Relaxed structures: SnSi6

One point defect at a time was put into SnSi6: Si vacancy (site 2 of 6); Sn vacancy; Li interstitial. The perfect cell has 42 atoms. Its lattice was held, and the atoms relaxed.

A neutral Si vacancy (site 2 of 6) in SnSi6 (C2/m), 42-atom cell, spin-polarized, relaxed in r2SCAN:
41
Lattice="-3.6279 0 9.0012 -8.6299 -5.9331 -0.0055 8.6299 -5.9331 0.0055" pbc="T T T"
Si 5.118 -5.96 0.011
Si -3.512 -3.928 0.006
Si 3.738 -7.911 0.16
Si -4.951 -5.9 0.19
Si 3.679 -3.988 0.195
Si -0.466 -9.867 1.105
Si -0.466 -5.954 1.105
Si -1.806 -7.911 1.401
Si 7.033 -6.003 1.516
Si -1.597 -3.886 1.51
Si 0.136 -1.978 1.512
Si -6.28 -6.052 2.168
Si 2.35 -3.836 2.174
Si 2.687 -7.911 2.28
Si 1.383 -9.86 2.554
Si 1.383 -5.962 2.554
Si -2.618 -7.911 3.629
Si -2.577 -4.015 3.645
Si 6.053 -5.874 3.651
Sn -4.304 -9.845 3.93
Sn -4.304 -5.976 3.93
Sn -4.085 -1.978 4.104
Sn 0.563 -1.978 4.727
Sn 0.592 -9.861 5.028
Sn 0.592 -5.961 5.028
Si -1.045 -7.911 5.379
Si -9.635 -5.911 5.352
Si -1.006 -3.978 5.358
Si -4.943 -9.873 6.464
Si -4.943 -5.948 6.464
Si -4.859 -1.978 6.625
Si -6.273 -7.911 6.735
Si 2.454 -5.941 6.856
Si -6.176 -3.948 6.851
Si -1.77 -7.911 7.629
Si -10.368 -5.918 7.608
Si -1.738 -3.971 7.614
Si -3.092 -9.883 7.946
Si -3.092 -5.939 7.946
Si -2.975 -1.978 8.116
Si -7.302 -7.911 8.898

A neutral Si vacancy (site 2 of 6) in SnSi6 (C2/m), 42-atom cell, spin-polarized, relaxed in PBEsol:
41
Lattice="-3.6259 0 8.9711 -8.6157 -5.9162 -0.0017 8.6157 -5.9162 0.0017" pbc="T T T"
Si 5.131 -5.95 0.03
Si -3.485 -3.91 0.029
Si 3.737 -7.888 0.158
Si -4.938 -5.876 0.187
Si 3.678 -3.984 0.189
Si -0.483 -9.844 1.097
Si -0.483 -5.933 1.097
Si -1.818 -7.888 1.385
Si 7.058 -6.021 1.509
Si -1.558 -3.839 1.507
Si 0.363 -1.972 1.639
Si -6.3 -6.078 2.13
Si 2.316 -3.782 2.132
Si 2.681 -7.888 2.273
Si 1.374 -9.846 2.531
Si 1.374 -5.931 2.531
Si -2.625 -7.888 3.608
Si 6.034 -5.844 3.621
Si -2.582 -4.017 3.619
Sn -4.334 -9.806 3.903
Sn -4.334 -5.971 3.903
Sn -4.08 -1.972 4.104
Sn 0.559 -1.972 4.638
Sn 0.587 -9.844 5.008
Sn 0.587 -5.933 5.008
Si -9.64 -5.915 5.343
Si -1.024 -3.945 5.344
Si -1.061 -7.888 5.359
Si -4.95 -9.837 6.438
Si -4.95 -5.94 6.438
Si -4.841 -1.972 6.63
Si -6.301 -7.888 6.69
Si 2.444 -5.925 6.836
Si -6.172 -3.935 6.835
Si -1.77 -7.888 7.609
Si -10.359 -5.899 7.592
Si -1.744 -3.961 7.594
Si -3.099 -9.854 7.918
Si -3.099 -5.923 7.918
Si -2.975 -1.972 8.147
Si -7.304 -7.888 8.856

A neutral Sn vacancy in SnSi6 (C2/m), 42-atom cell, spin-polarized, relaxed in r2SCAN:
41
Lattice="-3.6279 0 9.0012 -8.6299 -5.9331 -0.0055 8.6299 -5.9331 0.0055" pbc="T T T"
Si 3.642 -7.911 0.099
Si -4.96 -5.932 0.083
Si 3.67 -3.957 0.089
Si -0.437 -1.978 1.043
Si -0.528 -9.916 1.121
Si -0.528 -5.905 1.121
Si -1.802 -7.911 1.453
Si 6.817 -6.017 1.469
Si -1.813 -3.871 1.464
Si 2.589 -7.911 2.189
Si -5.99 -5.915 2.215
Si 2.64 -3.974 2.22
Si 1.346 -9.887 2.546
Si 1.346 -5.935 2.546
Si 1.387 -1.978 2.568
Si -2.685 -3.376 3.648
Si -2.656 -7.911 3.656
Si 5.945 -6.512 3.653
Sn -4.094 -10.14 3.978
Sn -4.094 -5.681 3.978
Sn 0.463 -9.911 4.981
Sn 0.463 -5.911 4.981
Sn 0.604 -1.978 5.049
Si -9.704 -6.014 5.308
Si -1.074 -3.874 5.313
Si -1.073 -7.911 5.372
Si -4.934 -9.928 6.438
Si -4.934 -5.894 6.438
Si -4.979 -1.978 6.469
Si -6.148 -7.911 6.78
Si 2.374 -5.933 6.766
Si -6.256 -3.955 6.761
Si -1.866 -7.911 7.614
Si -10.433 -5.942 7.556
Si -1.803 -3.946 7.562
Si -3.107 -1.978 7.897
Si -3.141 -9.925 7.959
Si -3.141 -5.897 7.959
Si -7.238 -7.911 8.891
Si 1.37 -5.951 8.905
Si -7.26 -3.937 8.899

A neutral Sn vacancy in SnSi6 (C2/m), 42-atom cell, spin-polarized, relaxed in PBEsol (doubtful):
41
Lattice="-3.6259 0 8.9711 -8.6157 -5.9162 -0.0017 8.6157 -5.9162 0.0017" pbc="T T T"
Si -4.947 -5.909 0.072
Si 3.669 -3.952 0.073
Si 3.661 -7.888 0.156
Si -0.463 -1.972 1.022
Si -0.526 -9.885 1.129
Si -0.526 -5.891 1.129
Si -1.794 -7.888 1.463
Si 6.799 -5.995 1.482
Si -1.817 -3.866 1.481
Si -5.975 -5.898 2.206
Si 2.641 -3.963 2.207
Si 2.64 -7.888 2.28
Si 1.374 -1.972 2.538
Si 1.357 -9.854 2.558
Si 1.357 -5.922 2.558
Si 5.865 -6.555 3.643
Si -2.751 -3.305 3.641
Si -2.644 -7.888 3.671
Sn -4.077 -10.118 3.97
Sn -4.077 -5.659 3.97
Sn 0.461 -9.903 4.988
Sn 0.461 -5.873 4.988
Sn 0.581 -1.972 5.025
Si -9.735 -6.002 5.283
Si -1.119 -3.858 5.285
Si -1.057 -7.888 5.392
Si -4.892 -1.972 6.147
Si -4.935 -9.908 6.423
Si -4.935 -5.868 6.423
Si 2.415 -5.97 6.727
Si -6.201 -3.89 6.726
Si -6.143 -7.888 6.758
Si -10.437 -5.944 7.539
Si -1.821 -3.916 7.541
Si -1.865 -7.888 7.638
Si -3.18 -1.972 7.806
Si -3.135 -9.9 7.944
Si -3.135 -5.876 7.944
Si -7.231 -7.888 8.868
Si 1.384 -5.938 8.863
Si -7.232 -3.922 8.861

A neutral Li interstitial in SnSi6 (C2/m), 42-atom cell, relaxed in r2SCAN:
43
Lattice="-3.6279 0 9.0012 -8.6299 -5.9331 -0.0055 8.6299 -5.9331 0.0055" pbc="T T T"
Si 3.618 -7.864 0.104
Si -5.012 -5.888 0.099
Si 3.658 -3.909 0.154
Si -0.541 -9.842 1.079
Si -0.541 -5.888 1.082
Si -0.541 -1.931 1.082
Si -1.825 -7.865 1.427
Si 6.805 -5.887 1.433
Si -1.829 -3.909 1.405
Si 2.552 -7.868 2.205
Si -6.078 -5.884 2.2
Si 2.563 -3.909 2.235
Si 1.293 -9.842 2.546
Si 1.299 -5.887 2.542
Si 1.299 -1.932 2.542
Si -2.622 -7.874 3.648
Si -2.626 -3.909 3.624
Si 6.008 -5.878 3.653
Sn -4.191 -9.842 4.002
Sn -4.207 -5.921 3.977
Sn -4.207 -1.898 3.977
Sn 0.501 -9.842 5.013
Sn 0.505 -5.905 5.011
Sn 0.505 -1.914 5.011
Si -1.056 -7.869 5.38
Si -9.685 -5.883 5.374
Si -1.022 -3.909 5.373
Li -3.645 -3.909 5.961
Si -4.972 -9.842 6.474
Si -5.03 -5.939 6.491
Si -5.03 -1.88 6.491
Si -6.278 -7.907 6.812
Si 2.352 -5.845 6.817
Si -6.273 -3.909 6.807
Si -1.858 -7.869 7.594
Si -10.488 -5.882 7.588
Si -1.798 -3.909 7.644
Si -3.147 -9.842 7.95
Si -3.146 -5.893 7.948
Si -3.146 -1.926 7.948
Si -7.307 -7.856 8.928
Si 1.323 -5.896 8.934
Si -7.32 -3.909 8.917

A neutral Li interstitial in SnSi6 (C2/m), 42-atom cell, relaxed in PBEsol:
43
Lattice="-3.6259 0 8.9711 -8.6157 -5.9162 -0.0017 8.6157 -5.9162 0.0017" pbc="T T T"
Si 3.613 -7.842 0.097
Si -5.002 -5.871 0.096
Si 3.659 -3.898 0.153
Si -0.548 -9.814 1.074
Si -0.547 -5.87 1.074
Si -0.547 -1.926 1.074
Si -1.822 -7.841 1.421
Si 6.793 -5.871 1.422
Si -1.827 -3.898 1.397
Si 2.541 -7.847 2.191
Si -6.075 -5.866 2.189
Si 2.55 -3.898 2.222
Si 1.285 -9.814 2.536
Si 1.293 -5.871 2.531
Si 1.293 -1.926 2.531
Si -2.62 -7.85 3.634
Si 5.996 -5.862 3.636
Si -2.625 -3.898 3.61
Sn -4.189 -9.814 3.983
Sn -4.208 -5.904 3.964
Sn -4.208 -1.893 3.964
Sn 0.505 -9.814 5
Sn 0.506 -5.889 4.995
Sn 0.506 -1.908 4.995
Si -1.056 -7.848 5.363
Si -9.672 -5.865 5.362
Si -1.023 -3.898 5.355
Li -3.639 -3.898 5.942
Si -4.958 -9.814 6.452
Si -5.025 -5.926 6.472
Si -5.025 -1.871 6.472
Si -6.268 -7.89 6.796
Si 2.348 -5.823 6.798
Si -6.258 -3.898 6.791
Si -1.859 -7.845 7.57
Si -10.474 -5.867 7.569
Si -1.792 -3.898 7.622
Si -3.137 -9.814 7.928
Si -3.138 -5.872 7.92
Si -3.138 -1.924 7.92
Si -7.301 -7.832 8.906
Si 1.315 -5.881 8.908
Si -7.316 -3.898 8.893
